Relaxed structures: RuCoAl2

A uniaxial stress strained RuCoAl2 along [111]. Positive strain is tensile. The atoms and the rest of the lattice relaxed, so that the only stress is the imposed one.

RuCoAl2 (Fm-3m), -0.8% uniaxial strain along [111], relaxed in PBE (our DFT code):
{"group": "R-3m", "cell": {"a": 4.158, "c": 10.085}, "sites": [["Al", "6c", 0, 0, 0.2496], ["Co", "3a", 0, 0, 0], ["Ru", "3b", 0, 0, 0.5]]}

RuCoAl2 (Fm-3m), -0.8% uniaxial strain along [111], relaxed in PBEsol (VASP):
{"group": "R-3m", "cell": {"a": 4.12, "c": 9.992}, "sites": [["Al", "6c", 0, 0, 0.2496], ["Co", "3a", 0, 0, 0], ["Ru", "3b", 0, 0, 0.5]]}

RuCoAl2 (Fm-3m), -1.6% uniaxial strain along [111], relaxed in PBE (our DFT code):
{"group": "R-3m", "cell": {"a": 4.166, "c": 10.004}, "sites": [["Al", "6c", 0, 0, 0.2493], ["Co", "3a", 0, 0, 0], ["Ru", "3b", 0, 0, 0.5]]}

RuCoAl2 (Fm-3m), -1.6% uniaxial strain along [111], relaxed in PBEsol (VASP):
{"group": "R-3m", "cell": {"a": 4.128, "c": 9.912}, "sites": [["Al", "6c", 0, 0, 0.2492], ["Co", "3a", 0, 0, 0], ["Ru", "3b", 0, 0, 0.5]]}

RuCoAl2 (Fm-3m), -2.4% uniaxial strain along [111], relaxed in PBE (our DFT code):
{"group": "R-3m", "cell": {"a": 4.174, "c": 9.922}, "sites": [["Al", "6c", 0, 0, 0.2489], ["Co", "3a", 0, 0, 0], ["Ru", "3b", 0, 0, 0.5]]}

RuCoAl2 (Fm-3m), -2.4% uniaxial strain along [111], relaxed in PBEsol (VASP):
{"group": "R-3m", "cell": {"a": 4.135, "c": 9.831}, "sites": [["Al", "6c", 0, 0, 0.2489], ["Co", "3a", 0, 0, 0], ["Ru", "3b", 0, 0, 0.5]]}

RuCoAl2 (Fm-3m), -2.4% uniaxial strain along [111], relaxed in r2SCAN (our DFT code):
{"group": "R-3m", "cell": {"a": 4.139, "c": 9.84}, "sites": [["Al", "6c", 0, 0, 0.2489], ["Co", "3a", 0, 0, 0], ["Ru", "3b", 0, 0, 0.5]]}

RuCoAl2 (Fm-3m), -2.4% uniaxial strain along [111], other dimensions held, relaxed in PBE (our DFT code):
{"group": "R-3m", "cell": {"a": 4.15, "c": 9.922}, "sites": [["Al", "6c", 0, 0, 0.2491], ["Co", "3a", 0, 0, 0], ["Ru", "3b", 0, 0, 0.5]]}

RuCoAl2 (Fm-3m), -2.4% uniaxial strain along [111], other dimensions held, relaxed in PBEsol (VASP):
{"group": "R-3m", "cell": {"a": 4.112, "c": 9.831}, "sites": [["Al", "6c", 0, 0, 0.2491], ["Co", "3a", 0, 0, 0], ["Ru", "3b", 0, 0, 0.5]]}
